Computed properties of HfCr3C2N2 (C2/m)

HfCr3C2N2 was derived from HfMo3C2N2 (C2/m; itself made from MoN by substitution) by replacing Mo by Cr.

Method
We optimised the atoms and lattice with plane-wave r2SCAN in our DFT code, keeping the symmetry. For comparison we relaxed it with the hybrid HSE06 (our DFT code), PBEsol (our DFT code) and the machine-learned potential PET-OMat-S.

Computing times, on virtual CPUs of a shared Intel Xeon server
Method | k-points | One run
r2SCAN (our DFT code) | 12×8×12 | 4.2 min on 2 CPUs
PBEsol (our DFT code) | 12×8×12 | 2.6 min on 2 CPUs
r2SCAN (our DFT code, second run) | 12×8×12 | 5 min on 2 CPUs
MS-PBEl (VASP) | 12×8×12 | not given
HSE06 (our DFT code) | 10×7×10 | 2.2 min on 8 CPUs
HISS (our DFT code) | 10×7×10 | 2.8 min on 8 CPUs
PET-OMat-S | n/a | under 1 s on 1 CPU
PBEsol+DMFT (w2dynamics) | 12×8×12 | not given
One run is the wall time to compute the 8-atom cell from scratch, at fixed geometry with those k-points, plus any analysis of its bands, orbitals and charges, which differs between methods. DMFT's k-points and times are for primitive cells, which can have fewer atoms, and one run covers its bands and all the iterations of its loop.

The properties listed below are for a state with no moment on Cr. The formation energy's elemental references include diamond-cubic C. HSE06 tends to make a metal's bands too wide and its moments too large, so a GGA is often nearer to measurement. The density of states is a broadened average over interpolated bands, and can be 20% or more from the value at the Fermi level itself.

Properties
Formation energy (eV/atom): r2SCAN gives −0.333, HSE06 gives 0.075, PBEsol gives −0.439, PET-OMat-S gives −0.368
Volume per atom (Å³): r2SCAN gives 9.27, HSE06 gives 9.10, PBEsol gives 9.07, PET-OMat-S gives 9.53
Bulk modulus (GPa): PET-OMat-S gives 212
Density of states at E_F (states/eV per atom): r2SCAN gives 0.39, HSE06 gives 0.19, PBEsol gives 0.41

It has no band gap in r2SCAN, and the states at the Fermi level are mainly Cr d. It has none in HSE06 or HISS either. Dynamical mean-field theory (PBEsol+DMFT in w2dynamics; U = 5.7 eV and J = 0.7 eV on Cr d; a static U of 6 eV on N p) describes the paramagnet at 600 K. Such results depend on U and J, and some true Mott insulators stay metals. The paramagnet is a Fermi liquid. It has a mass enhancement of 1.5 and no large unscreened d moment.

Stability
At 0 K, PET-OMat-S finds no imaginary vibration in a supercell of 32 atoms.

Structure
data_HfCr3C2N2
_symmetry_space_group_name_H-M 'C2/m'
_symmetry_Int_Tables_number 12
_cell_length_a 11.559
_cell_length_b 2.867
_cell_length_c 4.911
_cell_angle_alpha 90
_cell_angle_beta 114.3
_cell_angle_gamma 90
loop_
_atom_site_label
_atom_site_fract_x
_atom_site_fract_y
_atom_site_fract_z
C1 0.1302 0 0.4814
N1 0.3649 0 0.0384
Cr1 0.254 0 0.2775
Cr2 0 0.5 0.5
Hf1 0 0 0